Relaxed structures: SnSe2

In a sheet of SnSe2, one Sn atom in 12 was replaced by Ga or Zr. All runs used one cell of 36 atoms, in which the atoms and the in-plane lattice relaxed.

Ga substituting for Sn in a sheet of SnSe2, 1 in 12, relaxed in PBEsol (GPAW):
36
Lattice="0 13.0373 0 -11.2906 -6.5186 0 0 0 16.1882" pbc="T T F"
Se -9.479 -5.473 6.516
Se -7.543 -2.183 6.497
Se -3.77 -2.177 6.487
Se -1.811 1.046 6.516
Se -9.41 1.105 6.497
Se -5.628 1.078 6.497
Se -7.521 4.342 6.487
Se -3.748 4.336 6.497
Se 0 4.353 6.487
Se -5.662 7.596 6.497
Se -1.881 7.624 6.497
Se 0 10.946 6.516
Sn -9.436 -3.307 8.094
Sn -5.645 -3.259 8.094
Sn -7.527 0 8.094
Sn -3.709 0 8.094
Ga 0 0 8.094
Sn -1.854 3.212 8.094
Sn -9.436 3.307 8.094
Sn -5.645 3.259 8.094
Sn -7.582 6.519 8.094
Sn -3.764 6.519 8.094
Sn 0 6.519 8.094
Sn -1.854 9.825 8.094
Se -7.521 -4.342 9.701
Se -9.41 -1.105 9.691
Se -5.628 -1.078 9.691
Se -1.811 -1.046 9.672
Se 0 2.092 9.672
Se -7.543 2.183 9.691
Se -3.77 2.177 9.701
Se -5.662 5.441 9.691
Se -1.881 5.413 9.691
Se -9.479 5.473 9.672
Se -3.748 8.702 9.691
Se 0 8.684 9.701

Zr substituting for Sn in a sheet of SnSe2, 1 in 12, relaxed in PBEsol (GPAW):
36
Lattice="0 13.1479 0 -11.3864 -6.574 0 0 0 16.1882" pbc="T T F"
Se -9.5 -5.485 6.493
Se -7.59 -2.189 6.508
Se -3.781 -2.183 6.514
Se -9.487 1.094 6.508
Se -5.695 1.095 6.508
Se -1.887 1.089 6.493
Se -7.606 4.391 6.514
Se -3.796 4.384 6.508
Se 0 4.366 6.514
Se -5.691 7.669 6.508
Se -1.899 7.668 6.508
Se 0 10.969 6.493
Sn -9.495 -3.297 8.094
Sn -5.693 -3.287 8.094
Sn -7.591 0 8.094
Sn -3.784 0 8.094
Zr 0 0 8.094
Sn -9.495 3.297 8.094
Sn -5.693 3.287 8.094
Sn -1.892 3.277 8.094
Sn -7.603 6.574 8.094
Sn -3.795 6.574 8.094
Sn 0 6.574 8.094
Sn -1.892 9.871 8.094
Se -7.606 -4.391 9.675
Se -9.487 -1.094 9.68
Se -5.695 -1.095 9.68
Se -1.887 -1.089 9.695
Se -7.59 2.189 9.68
Se -3.781 2.183 9.675
Se 0 2.178 9.695
Se -9.5 5.485 9.695
Se -5.691 5.479 9.68
Se -1.899 5.48 9.68
Se -3.796 8.763 9.68
Se 0 8.782 9.675
